Relaxed structures: AgAl3

Films of AgAl3 with (010) faces were cut to different thicknesses. Each has the bulk's composition, and bare surfaces. Indices refer to the conventional cell of the ordered crystal (C2/m). On the cubic axes of the simpler crystal in which Al and Ag aren't told apart, (010) is of the type {110}. The in-plane lattice was held at the bulk's, and all atoms relaxed.

AgAl3 (C2/m), relaxed in PBE (GPAW):
{"group": "C2/m", "cell": {"a": 9.534, "b": 2.961, "c": 4.84, "beta": 98.44}, "sites": [["Ag", "2b", 0, 0.5, 0], ["Al", "2c", 0, 0, 0.5], ["Al", "4i", 0.249, 0, 0.2522]]}

The (010) surface of AgAl3 (C2/m), 4.4 Å film, relaxed in PBE (GPAW):
12
Lattice="4.8401 -0.0003 0 -1.3998 9.4313 0 0 0 15.9593" pbc="T T F"
Ag 0 0 6.526
Al 3.146 2.362 6.498
Al 1.72 4.716 6.524
Al 0.295 7.069 6.498
Al 2.42 0 7.98
Al 0.729 2.351 7.98
Ag -0.7 4.716 7.98
Al 2.711 7.08 7.98
Ag 0 0 9.433
Al 1.72 4.716 9.435
Al 3.146 2.362 9.461
Al 0.295 7.069 9.461

The (010) surface of AgAl3 (C2/m), 5.9 Å film, relaxed in PBE (GPAW):
16
Lattice="4.8401 -0.0003 0 -1.3998 9.4313 0 0 0 17.439" pbc="T T F"
Ag 0 0 6.614
Al 3.234 2.354 6.606
Al 0.207 7.077 6.606
Al 1.72 4.716 6.667
Ag -0.7 4.716 7.814
Al 2.42 0 7.892
Al 0.831 2.334 7.969
Al 2.61 7.097 7.969
Al 3.31 2.382 9.47
Al 1.72 4.716 9.547
Al 0.131 7.049 9.47
Ag 0 0 9.625
Al 2.42 0 10.772
Al 0.907 2.362 10.832
Ag -0.7 4.716 10.825
Al 2.534 7.069 10.832

The (010) surface of AgAl3 (C2/m), 7.4 Å film, relaxed in PBE (GPAW):
20
Lattice="4.8401 -0.0003 0 -1.3998 9.4313 0 0 0 18.9186" pbc="T T F"
Ag 0 0 6.606
Al 3.245 2.329 6.647
Al 0.195 7.102 6.647
Al 1.72 4.716 6.684
Ag -0.7 4.716 7.943
Al 2.42 0 7.959
Al 0.838 2.333 8.014
Al 2.602 7.098 8.014
Ag 0 0 9.459
Al 3.238 2.387 9.459
Al 1.72 4.716 9.459
Al 0.202 7.044 9.459
Al 0.838 2.333 10.905
Al 2.602 7.098 10.905
Al 2.42 0 10.96
Ag -0.7 4.716 10.976
Al 1.72 4.716 12.234
Ag 0 0 12.312
Al 3.245 2.329 12.272
Al 0.195 7.102 12.272

The (010) surface of AgAl3 (C2/m), 8.9 Å film, relaxed in PBE (GPAW):
24
Lattice="4.8401 -0.0003 0 -1.3998 9.4313 0 0 0 20.3983" pbc="T T F"
Ag 0 0 6.629
Al 3.217 2.347 6.68
Al 1.72 4.716 6.687
Al 0.224 7.084 6.68
Al 2.42 0 7.98
Al 0.816 2.345 8.002
Ag -0.7 4.716 7.957
Al 2.624 7.086 8.002
Ag 0 0 9.523
Al 3.247 2.377 9.526
Al 1.72 4.716 9.518
Al 0.193 7.054 9.526
Al 2.42 0 10.88
Al 0.893 2.338 10.873
Ag -0.7 4.716 10.876
Al 2.547 7.093 10.873
Ag 0 0 12.441
Al 3.324 2.371 12.396
Al 1.72 4.716 12.419
Al 0.116 7.06 12.396
Al 2.42 0 13.711
Al 0.924 2.368 13.718
Al 2.517 7.063 13.718
Ag -0.7 4.716 13.77
